Relaxed structures: Ti3Al

In Ti3Al, one Al atom in 6 was replaced by Ga, Ge or In. All runs used one cell of 24 atoms, in which the atoms and the lattice relaxed.

Ti3Al (P63/mmc), relaxed in LAK (VASP):
{"group": "P6_3/mmc", "cell": {"a": 5.822, "c": 4.661}, "sites": [["Al", "2d", "1/3", "2/3", 0.75], ["Ti", "6h", 0.1703, 0.3407, 0.25]]}

Ga substituting for Al in Ti3Al (P63/mmc), 1 in 6, relaxed in r2SCAN (VASP):
{"group": "R32", "cell": {"a": 9.947, "c": 13.889}, "sites": [["Al", "6c", 0, 0, 0.1667], ["Al", "9d", 0, 0.3332, 0], ["Ga", "3b", 0, 0, 0.5], ["Ti", "9d", 0, 0.8363, 0], ["Ti", "9e", 0, 0.4967, 0.5], ["Ti", "18f", 0.0003, 0.8371, 0.3332], ["Ti", "18f", 0.0005, 0.497, 0.1667]]}

Ga substituting for Al in Ti3Al (P63/mmc), 1 in 6, relaxed in PBEsol (Quantum ESPRESSO):
{"group": "R32", "cell": {"a": 9.832, "c": 13.805}, "sites": [["Al", "6c", 0, 0, 0.3334], ["Al", "9e", 0, 0.3332, 0.5], ["Ga", "3a", 0, 0, 0], ["Ti", "9d", 0, 0.497, 0], ["Ti", "9e", 0, 0.836, 0.5], ["Ti", "18f", 0.0002, 0.8369, 0.8333], ["Ti", "18f", 0.0008, 0.4974, 0.6667]]}

Ge substituting for Al in Ti3Al (P63/mmc), 1 in 6, relaxed in r2SCAN (VASP):
{"group": "R32", "cell": {"a": 9.946, "c": 13.844}, "sites": [["Al", "6c", 0, 0, "1/6"], ["Al", "9d", 0, 0.3328, 0], ["Ge", "3b", 0, 0, 0.5], ["Ti", "9d", 0, 0.8364, 0], ["Ti", "9e", 0, 0.4966, 0.5], ["Ti", "18f", 0.0008, 0.8383, 0.3338], ["Ti", "18f", 0.0012, 0.4971, 0.1667]]}

Ge substituting for Al in Ti3Al (P63/mmc), 1 in 6, relaxed in PBEsol (Quantum ESPRESSO):
{"group": "R32", "cell": {"a": 9.822, "c": 13.79}, "sites": [["Al", "6c", 0, 0, 0.1667], ["Al", "9d", 0, 0.3326, 0], ["Ge", "3b", 0, 0, 0.5], ["Ti", "9d", 0, 0.8361, 0], ["Ti", "9e", 0, 0.4973, 0.5], ["Ti", "18f", 0.0008, 0.8377, 0.3339], ["Ti", "18f", 0.0016, 0.4978, 0.1667]]}

In substituting for Al in Ti3Al (P63/mmc), 1 in 6, relaxed in r2SCAN (VASP):
{"group": "R32", "cell": {"a": 10.007, "c": 13.982}, "sites": [["Al", "6c", 0, 0, 0.1667], ["Al", "9d", 0, 0.3339, 0], ["In", "3b", 0, 0, 0.5], ["Ti", "9d", 0, 0.8379, 0], ["Ti", "9e", 0, 0.4965, 0.5], ["Ti", "18f", 0.0002, 0.8341, 0.3305], ["Ti", "18f", 0.0043, 0.4992, 0.8326]]}

In substituting for Al in Ti3Al (P63/mmc), 1 in 6, relaxed in PBEsol (Quantum ESPRESSO):
{"group": "R32", "cell": {"a": 9.892, "c": 13.888}, "sites": [["Al", "6c", 0, 0, 0.3332], ["Al", "9e", 0, 0.3339, 0.5], ["In", "3a", 0, 0, 0], ["Ti", "9d", 0, 0.4968, 0], ["Ti", "9e", 0, 0.8376, 0.5], ["Ti", "18f", 0.0001, 0.8336, 0.8307], ["Ti", "18f", 0.0044, 0.4995, 0.3327]]}

In substituting for Al in Ti3Al (P63/mmc), 1 in 6, relaxed in LDA (GPAW):
{"group": "R32", "cell": {"a": 9.77, "c": 13.756}, "sites": [["Al", "6c", 0, 0, 0.1668], ["Al", "9d", 0, 0.3338, 0], ["In", "3b", 0, 0, 0.5], ["Ti", "9d", 0, 0.8375, 0], ["Ti", "9e", 0, 0.4967, 0.5], ["Ti", "18f", 0.0003, 0.8338, 0.3307], ["Ti", "18f", 0.0042, 0.4995, 0.8326]]}

In substituting for Al in Ti3Al (P63/mmc), 1 in 6, relaxed in LAK (VASP):
{"group": "R32", "cell": {"a": 10.128, "c": 14.082}, "sites": [["Al", "6c", 0, 0, 0.1663], ["Al", "9d", 0, 0.3341, 0], ["In", "3b", 0, 0, 0.5], ["Ti", "9d", 0, 0.8381, 0], ["Ti", "9e", 0, 0.4958, 0.5], ["Ti", "18f", 0.0004, 0.8345, 0.3297], ["Ti", "18f", 0.0042, 0.499, 0.8325]]}
